Relaxed structures: SbSeCl

Sheets with different numbers of layers were taken from layered SbSeCl, stacked as in the bulk. Each sheet stands free in vacuum, and its atoms and in-plane lattice relaxed.

SbSeCl (C2/m), relaxed in HSE06+D3 (VASP):
{"group": "C2/m", "cell": {"a": 12.717, "b": 3.944, "c": 8.614, "beta": 128.31}, "sites": [["Cl", "4i", 0.0575, 0.5, 0.8458], ["Sb", "4i", 0.1314, 0, 0.2559], ["Se", "4i", 0.1756, 0, 0.5938]]}

SbSeCl (C2/m), relaxed in rVV10 (our DFT code):
{"group": "C2/m", "cell": {"a": 12.343, "b": 4.01, "c": 8.353, "beta": 125.5}, "sites": [["Cl", "4i", 0.0669, 0.5, 0.8515], ["Sb", "4i", 0.135, 0, 0.2525], ["Se", "4i", 0.1697, 0, 0.6014]]}

SbSeCl (C2/m), relaxed in r2SCAN+D3(BJ)-ATM (our DFT code):
{"group": "C2/m", "cell": {"a": 12.495, "b": 3.954, "c": 8.457, "beta": 127.1}, "sites": [["Cl", "4i", 0.0606, 0.5, 0.8455], ["Sb", "4i", 0.1329, 0, 0.2546], ["Se", "4i", 0.1731, 0, 0.5962]]}

A sheet of SbSeCl (C2/m), 1 layer, relaxed in HSE06+D3 (VASP):
6
Lattice="7.1298 0.0092 0 -1.0975 3.7915 0 0 0 16.4209" pbc="T T F"
Cl 5.786 1.675 6.518
Se 2.341 2.732 6.678
Sb 1.692 0.49 8.191
Sb 4.34 3.311 8.23
Se 3.691 1.068 9.743
Cl 0.246 2.126 9.903

A sheet of SbSeCl (C2/m), 1 layer, relaxed in rVV10 (our DFT code):
6
Lattice="7.1996 0.0016 0 -1.1123 3.8426 0 0 0 16.4209" pbc="T T F"
Cl 5.932 1.717 6.508
Se 2.386 2.773 6.614
Sb 1.696 0.491 8.139
Sb 4.392 3.353 8.281
Se 3.701 1.071 9.807
Cl 0.155 2.127 9.913

A sheet of SbSeCl (C2/m), 1 layer, relaxed in r2SCAN+D3(BJ) (our DFT code):
6
Lattice="7.1218 0.0048 0 -1.0986 3.7953 0 0 0 16.4209" pbc="T T F"
Cl 5.81 1.682 6.524
Se 2.359 2.74 6.661
Sb 1.683 0.487 8.16
Sb 4.34 3.313 8.261
Se 3.664 1.061 9.76
Cl 0.214 2.118 9.897

A sheet of SbSeCl (C2/m), 1 layer, relaxed in r2SCAN+D3(BJ)-ATM (our DFT code):
6
Lattice="7.1255 0.005 0 -1.0991 3.797 0 0 0 16.4209" pbc="T T F"
Cl 5.812 1.682 6.527
Se 2.361 2.741 6.662
Sb 1.685 0.488 8.159
Sb 4.342 3.314 8.262
Se 3.665 1.061 9.759
Cl 0.215 2.12 9.894

A sheet of SbSeCl (C2/m), 2 layers, relaxed in HSE06+D3 (VASP):
12
Lattice="7.1251 0.0088 0 -1.0969 3.7896 0 0 0 22.477" pbc="T T F"
Cl 5.682 1.645 6.389
Se 2.244 2.703 6.545
Sb 1.595 0.462 8.047
Sb 4.241 3.281 8.11
Se 3.586 1.038 9.605
Cl 0.124 2.089 9.774
Cl 4.237 3.28 12.703
Se 1.872 0.542 12.872
Sb 3.863 1.118 14.43
Sb 0.12 2.088 14.367
Se 2.117 2.666 15.932
Cl 5.804 3.734 16.088

A sheet of SbSeCl (C2/m), 2 layers, relaxed in rVV10 (our DFT code):
12
Lattice="7.2015 0.0012 0 -1.1128 3.8446 0 0 0 22.477" pbc="T T F"
Cl 5.897 1.707 6.491
Se 2.358 2.766 6.6
Sb 1.678 0.486 8.114
Sb 4.376 3.35 8.278
Se 3.682 1.066 9.782
Cl 0.08 2.106 9.917
Cl 4.323 3.335 12.56
Se 1.833 0.531 12.695
Sb 0.026 2.091 14.199
Sb 3.837 1.111 14.363
Se 2.045 2.675 15.877
Cl 5.706 3.735 15.986

A sheet of SbSeCl (C2/m), 2 layers, relaxed in r2SCAN+D3(BJ) (our DFT code):
12
Lattice="7.113 0.0031 0 -1.0981 3.7937 0 0 0 22.477" pbc="T T F"
Cl 5.747 1.664 6.481
Se 2.303 2.722 6.617
Sb 1.633 0.473 8.106
Sb 4.288 3.297 8.23
Se 3.609 1.045 9.707
Cl 0.127 2.093 9.867
Cl 4.223 3.278 12.61
Se 1.839 0.532 12.77
Sb 0.061 2.074 14.247
Sb 3.815 1.104 14.371
Se 2.047 2.648 15.86
Cl 5.715 3.71 15.996

A sheet of SbSeCl (C2/m), 2 layers, relaxed in r2SCAN+D3(BJ)-ATM (our DFT code):
12
Lattice="7.1207 0.0038 0 -1.099 3.7966 0 0 0 22.477" pbc="T T F"
Cl 5.737 1.661 6.466
Se 2.289 2.72 6.603
Sb 1.621 0.469 8.094
Sb 4.277 3.295 8.211
Se 3.601 1.042 9.692
Cl 0.118 2.092 9.854
Cl 4.237 3.284 12.623
Se 1.853 0.536 12.785
Sb 0.078 2.08 14.266
Sb 3.833 1.109 14.383
Se 2.066 2.655 15.874
Cl 5.738 3.718 16.011

A sheet of SbSeCl (C2/m), 4 layers, relaxed in HSE06+D3 (VASP):
24
Lattice="7.1253 0.0108 0 -1.0959 3.786 0 0 0 34.5891" pbc="T T F"
Cl 5.622 1.627 6.178
Se 2.188 2.685 6.327
Sb 1.533 0.444 7.823
Sb 4.18 3.262 7.901
Se 3.518 1.018 9.39
Cl 0.057 2.068 9.55
Cl 4.104 3.239 12.475
Se 1.744 0.505 12.628
Sb -0.016 2.047 14.103
Sb 3.727 1.079 14.211
Se 1.966 2.621 15.686
Cl 5.635 3.683 15.838
Cl 3.616 1.047 18.751
Se 0.16 2.098 18.903
Sb 5.525 3.651 20.378
Sb 2.142 2.671 20.486
Se 1.477 0.428 21.961
Cl 5.148 1.49 22.114
Cl 2.069 2.651 25.039
Se 5.733 3.711 25.199
Sb 5.071 1.468 26.688
Sb 1.689 0.489 26.767
Se -0.062 2.034 28.262
Cl 3.629 3.102 28.411

A sheet of SbSeCl (C2/m), 4 layers, relaxed in rVV10 (our DFT code):
24
Lattice="7.2113 0.0012 0 -1.1143 3.8498 0 0 0 34.5891" pbc="T T F"
Cl 5.857 1.695 6.506
Se 2.32 2.758 6.611
Sb 1.639 0.474 8.122
Sb 4.337 3.341 8.291
Se 3.641 1.054 9.791
Cl 0.036 2.096 9.923
Cl 4.272 3.323 12.55
Se 1.788 0.518 12.685
Sb -0.012 2.083 14.172
Sb 3.802 1.101 14.366
Se 2.002 2.666 15.853
Cl 5.612 3.711 15.987
Cl 3.745 1.084 18.602
Se 0.144 2.128 18.736
Sb 5.554 3.694 20.223
Sb 2.157 2.71 20.417
Se 1.471 0.426 21.904
Cl 5.084 1.472 22.039
Cl 2.11 2.697 24.666
Se 5.716 3.741 24.798
Sb 5.02 1.453 26.298
Sb 1.62 0.469 26.467
Se -0.174 2.036 27.978
Cl 3.499 3.099 28.083

A sheet of SbSeCl (C2/m), 4 layers, relaxed in r2SCAN+D3(BJ) (our DFT code):
24
Lattice="7.1131 0.0027 0 -1.0984 3.7946 0 0 0 34.5891" pbc="T T F"
Cl 5.711 1.653 6.475
Se 2.27 2.713 6.605
Sb 1.597 0.462 8.088
Sb 4.252 3.287 8.223
Se 3.569 1.033 9.694
Cl 0.086 2.081 9.847
Cl 4.148 3.257 12.566
Se 1.77 0.512 12.715
Sb -0.008 2.054 14.172
Sb 3.745 1.084 14.335
Se 1.966 2.625 15.793
Cl 5.599 3.677 15.941
Cl 3.631 1.051 18.648
Se 0.151 2.1 18.797
Sb 5.485 3.644 20.254
Sb 2.125 2.671 20.417
Se 1.446 0.418 21.874
Cl 5.082 1.471 22.023
Cl 2.031 2.644 24.742
Se 5.661 3.695 24.895
Sb 4.978 1.441 26.366
Sb 1.618 0.468 26.501
Se -0.153 2.012 27.984
Cl 3.519 3.075 28.114

A sheet of SbSeCl (C2/m), 4 layers, relaxed in r2SCAN+D3(BJ)-ATM (our DFT code):
24
Lattice="7.1196 0.0028 0 -1.0993 3.7978 0 0 0 34.5891" pbc="T T F"
Cl 5.66 1.638 6.361
Se 2.215 2.699 6.496
Sb 1.546 0.447 7.984
Sb 4.2 3.274 8.108
Se 3.521 1.019 9.586
Cl 0.04 2.07 9.744
Cl 4.118 3.25 12.512
Se 1.74 0.504 12.67
Sb -0.032 2.049 14.14
Sb 3.721 1.077 14.282
Se 1.949 2.622 15.752
Cl 5.592 3.677 15.91
Cl 3.647 1.056 18.679
Se 0.17 2.107 18.837
Sb 5.518 3.655 20.307
Sb 2.151 2.681 20.449
Se 1.478 0.428 21.919
Cl 5.121 1.482 22.077
Cl 2.079 2.66 24.845
Se 5.717 3.713 25.003
Sb 5.038 1.458 26.481
Sb 1.673 0.484 26.605
Se -0.096 2.03 28.093
Cl 3.578 3.094 28.228
